Tetragonal Pt5Sn2 from first principles

The starting structure is a calculated one from the Open Quantum Materials Database.

The geometry is from r2SCAN (our DFT code, 500 eV cutoff) under symmetry constraints. Values from PBEsol (our DFT code), the machine-learned potential PET-OMat-S and the hybrid HSE06 (our DFT code) follow a separate relaxation.

Computing times, on virtual CPUs of a shared AMD EPYC server
Method | k-points | One run
r2SCAN (our DFT code) | 9×9×5 | 46 s on 1 CPU
r2SCAN (VASP) | 9×9×5 | not given
PBEsol (our DFT code) | 9×9×5 | 27 s on 1 CPU
r2SCAN+D3(BJ)-ATM+SOC (our DFT code) | 9×9×5 | 56 s on 2 CPUs
HSE06 (our DFT code) | 9×9×5 | 78 s on 8 CPUs
PET-OMat-S | n/a | under 1 s on 1 CPU
One run is the wall time to compute the 7-atom cell from scratch, at fixed geometry with those k-points, plus any analysis of its bands, orbitals and charges, which differs between methods.

HSE06 tends to make a metal's bands too wide and its moments too large, so a GGA is often nearer to measurement. The density of states is a broadened average over interpolated bands, and can be 20% or more from the value at the Fermi level itself.

{"space_group": "P4/mmm (No. 123)", "abc_angstrom": [4.02, 4.02, 7.604], "angles": [90, 90, 90], "sites": [["Sn", "1b", 0, 0, 0.5], ["Sn", "1c", 0.5, 0.5, 0], ["Pt", "1a", 0, 0, 0], ["Pt", "4i", 0, 0.5, 0.2622]]}

At 0 K, PBEsol finds no imaginary vibration at the zone centre.

Property | Method and value
Formation energy (eV/atom) | r2SCAN gives −0.390, PBEsol gives −0.370, PET-OMat-S gives −0.361, HSE06 gives −0.532
Bulk modulus (GPa) | PBEsol gives 199, PET-OMat-S gives 170, HSE06 gives 195
Density of states within 0.4 eV of E_F (states/eV per atom) | r2SCAN gives 0.25, PBEsol gives 0.27, HSE06 gives 0.18
Shear modulus (GPa) | PBEsol gives 68, PET-OMat-S gives 56, HSE06 gives 69